Relaxed structures: Ta2SiS2

In a sheet of Ta2SiS2, every S atom was replaced by Se or Te. Each began in the structure of Ta2SiS2, and the atoms and the in-plane lattice relaxed within its symmetry.

A sheet of Ta2SiS2, relaxed in PBEsol (GPAW):
5
Lattice="3.5004 0 0 -1.7502 3.0314 0 0 0 18.8867" pbc="T T F"
S 1.75 1.01 6.503
Ta 0 2.021 7.983
Si 0 0 9.443
Ta 1.75 1.01 10.904
S 0 2.021 12.383

A sheet of Ta2SiSe2, relaxed in PBEsol (GPAW):
5
Lattice="3.5615 0 0 -1.7807 3.0843 0 0 0 19.0861" pbc="T T F"
Se 1.781 1.028 6.491
Ta 0 2.056 8.138
Si 0 0 9.543
Ta 1.781 1.028 10.948
Se 0 2.056 12.596

A sheet of Ta2SiTe2, relaxed in PBEsol (GPAW):
5
Lattice="3.6668 0 0 -1.8334 3.1755 0 0 0 19.3578" pbc="T T F"
Te 1.833 1.059 6.482
Ta 0 2.117 8.35
Si 0 0 9.679
Ta 1.833 1.059 11.008
Te 0 2.117 12.876

A sheet of Ta2SiSe2, held on the lattice of Ta2SiS2, relaxed in PBEsol (GPAW):
5
Lattice="3.5014 0 0 -1.7507 3.0323 0 0 0 18.8867" pbc="T T F"
Se 1.751 1.011 6.334
Ta 0 2.022 8.008
Si 0 0 9.443
Ta 1.751 1.011 10.878
Se 0 2.022 12.553
